Relaxed structures: YVO4

Biaxial strain was applied to YVO4 in the (100) plane. Positive strain is tensile. The atoms and the rest of the lattice relaxed, so that the only stress is the imposed one.

YVO4 (I41/amd), -2% biaxial strain in the (100) plane, relaxed in HSE06 (VASP):
{"group": "Imma", "cell": {"a": 6.98, "b": 7.202, "c": 6.144}, "sites": [["O", "8h", 0, 0.0668, 0.8002], ["O", "8i", 0.1855, 0.25, 0.4515], ["V", "4e", 0, 0.25, 0.6288], ["Y", "4e", 0, 0.25, 0.1283]]}

YVO4 (I41/amd), -2% biaxial strain in the (100) plane, relaxed in PBEsol (GPAW):
{"group": "Imma", "cell": {"a": 6.957, "b": 7.178, "c": 6.109}, "sites": [["O", "8h", 0, 0.0651, 0.8023], ["O", "8i", 0.1869, 0.25, 0.4501], ["V", "4e", 0, 0.25, 0.6293], ["Y", "4e", 0, 0.25, 0.1287]]}

YVO4 (I41/amd), -2% biaxial strain in the (100) plane, relaxed in r2SCAN (VASP):
{"group": "Imma", "cell": {"a": 6.988, "b": 7.21, "c": 6.17}, "sites": [["O", "8h", 0, 0.0656, 0.8009], ["O", "8i", 0.1864, 0.25, 0.4511], ["V", "4e", 0, 0.25, 0.629], ["Y", "4e", 0, 0.25, 0.1285]]}

YVO4 (I41/amd), -1% biaxial strain in the (100) plane, relaxed in HSE06 (VASP):
{"group": "Imma", "cell": {"a": 7.051, "b": 7.162, "c": 6.207}, "sites": [["O", "8h", 0, 0.0668, 0.7991], ["O", "8i", 0.1844, 0.25, 0.4515], ["V", "4e", 0, 0.25, 0.6267], ["Y", "4e", 0, 0.25, 0.1266]]}

YVO4 (I41/amd), -1% biaxial strain in the (100) plane, relaxed in PBEsol (GPAW):
{"group": "Imma", "cell": {"a": 7.028, "b": 7.138, "c": 6.172}, "sites": [["O", "8h", 0, 0.0651, 0.8012], ["O", "8i", 0.1859, 0.25, 0.4498], ["V", "4e", 0, 0.25, 0.627], ["Y", "4e", 0, 0.25, 0.1268]]}

YVO4 (I41/amd), -1% biaxial strain in the (100) plane, relaxed in r2SCAN (VASP):
{"group": "Imma", "cell": {"a": 7.059, "b": 7.17, "c": 6.233}, "sites": [["O", "8h", 0, 0.0656, 0.7998], ["O", "8i", 0.1855, 0.25, 0.4509], ["V", "4e", 0, 0.25, 0.6268], ["Y", "4e", 0, 0.25, 0.1267]]}

YVO4 (I41/amd), +1% biaxial strain in the (100) plane, relaxed in HSE06 (VASP):
{"group": "Imma", "cell": {"a": 7.083, "b": 7.193, "c": 6.333}, "sites": [["O", "8h", 0, 0.0677, 0.7975], ["O", "8i", 0.1837, 0.25, 0.4527], ["V", "4e", 0, 0.25, 0.6265], ["Y", "4e", 0, 0.25, 0.1266]]}

YVO4 (I41/amd), +1% biaxial strain in the (100) plane, relaxed in PBEsol (GPAW):
{"group": "Imma", "cell": {"a": 7.06, "b": 7.17, "c": 6.296}, "sites": [["O", "8h", 0, 0.0661, 0.7998], ["O", "8i", 0.1851, 0.25, 0.4508], ["V", "4e", 0, 0.25, 0.6268], ["Y", "4e", 0, 0.25, 0.1268]]}

YVO4 (I41/amd), +1% biaxial strain in the (100) plane, relaxed in r2SCAN (VASP):
{"group": "Imma", "cell": {"a": 7.092, "b": 7.202, "c": 6.359}, "sites": [["O", "8h", 0, 0.0665, 0.7984], ["O", "8i", 0.1847, 0.25, 0.4521], ["V", "4e", 0, 0.25, 0.6266], ["Y", "4e", 0, 0.25, 0.1267]]}

YVO4 (I41/amd), +2% biaxial strain in the (100) plane, relaxed in HSE06 (VASP):
{"group": "Imma", "cell": {"a": 7.044, "b": 7.264, "c": 6.395}, "sites": [["O", "8h", 0, 0.0688, 0.7965], ["O", "8i", 0.184, 0.25, 0.4534], ["V", "4e", 0, 0.25, 0.6277], ["Y", "4e", 0, 0.25, 0.1282]]}

YVO4 (I41/amd), +2% biaxial strain in the (100) plane, relaxed in PBEsol (GPAW):
{"group": "Imma", "cell": {"a": 7.022, "b": 7.241, "c": 6.359}, "sites": [["O", "8h", 0, 0.0671, 0.7991], ["O", "8i", 0.1854, 0.25, 0.4516], ["V", "4e", 0, 0.25, 0.6283], ["Y", "4e", 0, 0.25, 0.1286]]}

YVO4 (I41/amd), +2% biaxial strain in the (100) plane, relaxed in r2SCAN (VASP):
{"group": "Imma", "cell": {"a": 7.053, "b": 7.273, "c": 6.422}, "sites": [["O", "8h", 0, 0.0675, 0.7976], ["O", "8i", 0.1849, 0.25, 0.4529], ["V", "4e", 0, 0.25, 0.628], ["Y", "4e", 0, 0.25, 0.1283]]}

YVO4 (I41/amd), +2% biaxial strain in the (100) plane, other dimensions held, relaxed in HSE06 (VASP):
{"group": "Imma", "cell": {"a": 7.122, "b": 7.264, "c": 6.395}, "sites": [["O", "8h", 0, 0.069, 0.7966], ["O", "8i", 0.1829, 0.25, 0.4532], ["V", "4e", 0, 0.25, 0.6266], ["Y", "4e", 0, 0.25, 0.1268]]}

YVO4 (I41/amd), +2% biaxial strain in the (100) plane, other dimensions held, relaxed in PBEsol (GPAW):
{"group": "Imma", "cell": {"a": 7.099, "b": 7.241, "c": 6.359}, "sites": [["O", "8h", 0, 0.0673, 0.799], ["O", "8i", 0.1844, 0.25, 0.4513], ["V", "4e", 0, 0.25, 0.627], ["Y", "4e", 0, 0.25, 0.1271]]}

YVO4 (I41/amd), +2% biaxial strain in the (100) plane, other dimensions held, relaxed in r2SCAN (VASP):
{"group": "Imma", "cell": {"a": 7.131, "b": 7.273, "c": 6.422}, "sites": [["O", "8h", 0, 0.0678, 0.7975], ["O", "8i", 0.184, 0.25, 0.4526], ["V", "4e", 0, 0.25, 0.6268], ["Y", "4e", 0, 0.25, 0.127]]}
